Relaxed structures: Co2Al5

In Co2Al5, one Co atom in 8 (12-fold site) was replaced by W, Re or Ir. All runs used one cell of 28 atoms, in which the atoms and the lattice relaxed.

W substituting for Co (12-fold site) in Co2Al5 (P63/mmc), 1 in 8, relaxed in r2SCAN:
{"group": "Amm2", "cell": {"a": 7.673, "b": 7.621, "c": 13.285}, "sites": [["Al", "2a", 0, 0, 0.4695], ["Al", "2b", 0.5, 0, 0.5312], ["Al", "4c", 0.1878, 0, 0.8052], ["Al", "4c", 0.2311, 0, 0.0019], ["Al", "4c", 0.3114, 0, 0.1923], ["Al", "4d", 0, 0.2027, 0.2649], ["Al", "4e", 0.5, 0.2046, 0.7302], ["Al", "8f", 0.1892, 0.2055, 0.5978], ["Al", "8f", 0.3043, 0.2029, 0.4028], ["Co", "2a", 0, 0, 0.1272], ["Co", "2a", 0, 0, 0.6692], ["Co", "2b", 0.5, 0, 0.3317], ["Co", "4d", 0, 0.1969, 0.9371], ["Co", "4e", 0.5, 0.1875, 0.061], ["W", "2b", 0.5, 0, 0.8835]]}

W substituting for Co (12-fold site) in Co2Al5 (P63/mmc), 1 in 8, relaxed in PBEsol:
{"group": "Amm2", "cell": {"a": 7.665, "b": 7.626, "c": 13.271}, "sites": [["Al", "2a", 0, 0, 0.4688], ["Al", "2b", 0.5, 0, 0.5316], ["Al", "4c", 0.1886, 0, 0.8045], ["Al", "4c", 0.2311, 0, 0.002], ["Al", "4c", 0.3107, 0, 0.1931], ["Al", "4d", 0, 0.2013, 0.2655], ["Al", "4e", 0.5, 0.2033, 0.7296], ["Al", "8f", 0.19, 0.2052, 0.5981], ["Al", "8f", 0.3044, 0.2031, 0.4024], ["Co", "2a", 0, 0, 0.1274], ["Co", "2a", 0, 0, 0.6688], ["Co", "2b", 0.5, 0, 0.3321], ["Co", "4d", 0, 0.197, 0.9374], ["Co", "4e", 0.5, 0.1874, 0.0608], ["W", "2b", 0.5, 0, 0.8836]]}

W substituting for Co (12-fold site) in Co2Al5 (P63/mmc), 1 in 8, relaxed in r2SCAN+rVV10:
{"group": "Amm2", "cell": {"a": 7.662, "b": 7.607, "c": 13.263}, "sites": [["Al", "2a", 0, 0, 0.4694], ["Al", "2b", 0.5, 0, 0.5313], ["Al", "4c", 0.1879, 0, 0.8052], ["Al", "4c", 0.2311, 0, 0.002], ["Al", "4c", 0.3112, 0, 0.1924], ["Al", "4d", 0, 0.2024, 0.265], ["Al", "4e", 0.5, 0.2043, 0.7301], ["Al", "8f", 0.1895, 0.2053, 0.5978], ["Al", "8f", 0.3041, 0.2027, 0.4027], ["Co", "2a", 0, 0, 0.127], ["Co", "2a", 0, 0, 0.6692], ["Co", "2b", 0.5, 0, 0.3318], ["Co", "4d", 0, 0.1964, 0.9372], ["Co", "4e", 0.5, 0.1871, 0.0609], ["W", "2b", 0.5, 0, 0.8836]]}

Re substituting for Co (12-fold site) in Co2Al5 (P63/mmc), 1 in 8, relaxed in r2SCAN:
{"group": "Amm2", "cell": {"a": 7.624, "b": 7.623, "c": 13.28}, "sites": [["Al", "2a", 0, 0, 0.5314], ["Al", "2b", 0.5, 0, 0.4687], ["Al", "4c", 0.185, 0, 0.1936], ["Al", "4c", 0.2393, 0, 0.9984], ["Al", "4c", 0.3105, 0, 0.8067], ["Al", "4d", 0, 0.2019, 0.7349], ["Al", "4e", 0.5, 0.205, 0.2696], ["Al", "8f", 0.1891, 0.2069, 0.4027], ["Al", "8f", 0.3083, 0.2067, 0.5969], ["Co", "2a", 0, 0, 0.332], ["Co", "2a", 0, 0, 0.8737], ["Co", "2b", 0.5, 0, 0.6675], ["Co", "4d", 0, 0.1946, 0.0629], ["Co", "4e", 0.5, 0.1888, 0.9367], ["Re", "2b", 0.5, 0, 0.1225]]}

Re substituting for Co (12-fold site) in Co2Al5 (P63/mmc), 1 in 8, relaxed in PBEsol:
{"group": "Amm2", "cell": {"a": 7.619, "b": 7.623, "c": 13.266}, "sites": [["Al", "2a", 0, 0, 0.468], ["Al", "2b", 0.5, 0, 0.5318], ["Al", "4c", 0.1858, 0, 0.8056], ["Al", "4c", 0.2388, 0, 0.0017], ["Al", "4c", 0.3099, 0, 0.194], ["Al", "4d", 0, 0.2006, 0.2657], ["Al", "4e", 0.5, 0.2037, 0.7298], ["Al", "8f", 0.1899, 0.2064, 0.5976], ["Al", "8f", 0.3079, 0.2064, 0.4028], ["Co", "2a", 0, 0, 0.1265], ["Co", "2a", 0, 0, 0.6676], ["Co", "2b", 0.5, 0, 0.3327], ["Co", "4d", 0, 0.1947, 0.9371], ["Co", "4e", 0.5, 0.1885, 0.063], ["Re", "2b", 0.5, 0, 0.878]]}

Re substituting for Co (12-fold site) in Co2Al5 (P63/mmc), 1 in 8, relaxed in r2SCAN+rVV10:
{"group": "Amm2", "cell": {"a": 7.612, "b": 7.61, "c": 13.258}, "sites": [["Al", "2a", 0, 0, 0.5315], ["Al", "2b", 0.5, 0, 0.4685], ["Al", "4c", 0.1852, 0, 0.1938], ["Al", "4c", 0.2393, 0, 0.9984], ["Al", "4c", 0.3103, 0, 0.8065], ["Al", "4d", 0, 0.2017, 0.7348], ["Al", "4e", 0.5, 0.2049, 0.2697], ["Al", "8f", 0.1893, 0.2067, 0.4027], ["Al", "8f", 0.308, 0.2065, 0.597], ["Co", "2a", 0, 0, 0.3321], ["Co", "2a", 0, 0, 0.8739], ["Co", "2b", 0.5, 0, 0.6674], ["Co", "4d", 0, 0.1942, 0.0628], ["Co", "4e", 0.5, 0.1884, 0.9369], ["Re", "2b", 0.5, 0, 0.1223]]}

Ir substituting for Co (12-fold site) in Co2Al5 (P63/mmc), 1 in 8, relaxed in r2SCAN:
{"group": "Amm2", "cell": {"a": 7.574, "b": 7.657, "c": 13.242}, "sites": [["Al", "2a", 0, 0, 0.4695], ["Al", "2b", 0.5, 0, 0.531], ["Al", "4c", 0.1807, 0, 0.807], ["Al", "4c", 0.2442, 0, 0.0015], ["Al", "4c", 0.3091, 0, 0.1942], ["Al", "4d", 0, 0.2022, 0.2654], ["Al", "4e", 0.5, 0.2115, 0.7317], ["Al", "8f", 0.1892, 0.2089, 0.5972], ["Al", "8f", 0.3081, 0.2064, 0.4032], ["Co", "2a", 0, 0, 0.1276], ["Co", "2a", 0, 0, 0.6656], ["Co", "2b", 0.5, 0, 0.3332], ["Co", "4d", 0, 0.192, 0.9365], ["Co", "4e", 0.5, 0.1907, 0.0634], ["Ir", "2b", 0.5, 0, 0.8718]]}

Ir substituting for Co (12-fold site) in Co2Al5 (P63/mmc), 1 in 8, relaxed in PBEsol:
{"group": "Amm2", "cell": {"a": 7.57, "b": 7.652, "c": 13.236}, "sites": [["Al", "2a", 0, 0, 0.4683], ["Al", "2b", 0.5, 0, 0.5312], ["Al", "4c", 0.1912, 0, 0.8053], ["Al", "4c", 0.2563, 0, 0.9984], ["Al", "4c", 0.3186, 0, 0.1936], ["Al", "4d", 0, 0.2098, 0.2688], ["Al", "4e", 0.5, 0.2009, 0.7341], ["Al", "8f", 0.1922, 0.2059, 0.597], ["Al", "8f", 0.3101, 0.2083, 0.4025], ["Co", "2a", 0, 0, 0.6668], ["Co", "2b", 0.5, 0, 0.3345], ["Co", "2b", 0.5, 0, 0.8722], ["Co", "4d", 0, 0.1905, 0.9368], ["Co", "4e", 0.5, 0.1921, 0.0636], ["Ir", "2a", 0, 0, 0.1275]]}

Ir substituting for Co (12-fold site) in Co2Al5 (P63/mmc), 1 in 8, relaxed in r2SCAN+rVV10:
{"group": "Amm2", "cell": {"a": 7.562, "b": 7.644, "c": 13.219}, "sites": [["Al", "2a", 0, 0, 0.4693], ["Al", "2b", 0.5, 0, 0.5311], ["Al", "4c", 0.1808, 0, 0.8068], ["Al", "4c", 0.2441, 0, 0.0015], ["Al", "4c", 0.309, 0, 0.1943], ["Al", "4d", 0, 0.2019, 0.2655], ["Al", "4e", 0.5, 0.2113, 0.7316], ["Al", "8f", 0.1894, 0.2088, 0.5973], ["Al", "8f", 0.308, 0.2063, 0.4032], ["Co", "2a", 0, 0, 0.1274], ["Co", "2a", 0, 0, 0.6656], ["Co", "2b", 0.5, 0, 0.3333], ["Co", "4d", 0, 0.1916, 0.9367], ["Co", "4e", 0.5, 0.1903, 0.0633], ["Ir", "2b", 0.5, 0, 0.872]]}
